Cubic CoGaGe from first principles

The starting structure is a calculated one from the Alexandria database (agm001235011).

How was it computed?
Our DFT code relaxed the cell in r2SCAN, with our DFT code's soft PAW datasets, plane waves to 500 eV, Gaussian smearing of 0.1 eV. A copy was also relaxed with the hybrid HSE06 (our DFT code).

Computing times, on virtual CPUs of a shared AMD EPYC server
Method | k-points | One run
r2SCAN (our DFT code) | 12×12×12 | 26 s on 1 CPU
OFR2 (VASP) | 12×12×12 | not given
r2SCAN+rVV10 (our DFT code) | 12×12×12 | 14 s on 1 CPU
HSE06 (our DFT code) | 10×10×10 | 33 s on 4 CPUs
HISS (our DFT code) | 10×10×10 | 40 s on 4 CPUs
PBEsol+DMFT (w2dynamics) | 18×18×18 | not given
One run is the wall time to compute the 3-atom cell from scratch, at fixed geometry with those k-points, plus any analysis of its bands, orbitals and charges, which differs between methods. DMFT's k-points and times are for primitive cells, which can have fewer atoms, and one run covers its bands and all the iterations of its loop.

The properties listed below are for a state with no moment on Co. The plasma energy is the unscreened one, from the bands' slopes on the Fermi surface, which was sampled on a fine grid of its own, and not on the k-mesh. It is not the plasmon's energy, which is shifted by transitions between bands. Among metals that have been measured, Drude fits to optical data mostly come within 10% of such values for simple and noble metals. They are up to about 40% lower for transition metals and their compounds, and lower still for strongly correlated ones. The resistivity is only the part that phonons cause in a perfect, ordered crystal, by the Boltzmann equation with harmonic phonons and no thermal expansion. ABINIT's is scaled to our DFT code's PBEsol plasma energy. In tests, half of 74 compounds measured 1.1 to 2 times r2SCAN's value, or 1.2 to 2.1 times PBEsol's, in part from their defects. A quarter measured more, carbides often several times as much, and a few about a third less than was computed. HSE06 tends to make a metal's bands too wide and its moments too large, so a GGA is often nearer to measurement.

What does the calculation predict?
Method | Formation energy (eV/atom) | Volume per atom (Å³) | Resistivity from phonons at 300 K (mean over directions), in μΩ cm | Drude plasma energy (mean over directions), in eV
r2SCAN | −0.071 | 14.52 | 21.8 | 6.73
HSE06 | 0.029 | 14.44 | n/a | n/a

It has no band gap in r2SCAN. It has none in HSE06 or HISS either. LDA in the program GPAW disagrees on the formation energy, giving −0.254 eV/atom. PBEsol in our DFT code disagrees on the formation energy, giving −0.215 eV/atom. Dynamical mean-field theory (PBEsol+DMFT in w2dynamics; U = 7.3 eV and J = 0.88 eV on Co d) describes the paramagnet at 600 K. Such results depend on U and J. The paramagnet is a Fermi liquid. It has a mass enhancement of 1.3 and no large unscreened d moment.

What is known of its stability?
At 0 K, r2SCAN finds no imaginary vibration in a supercell of 192 atoms.

Where are the atoms?
Cubic, F-43m (No. 216), with a = 5.586 Å
Co 4a (0, 0, 0)
Ga 4c (1/4, 1/4, 1/4)
Ge 4d (1/4, 1/4, 3/4)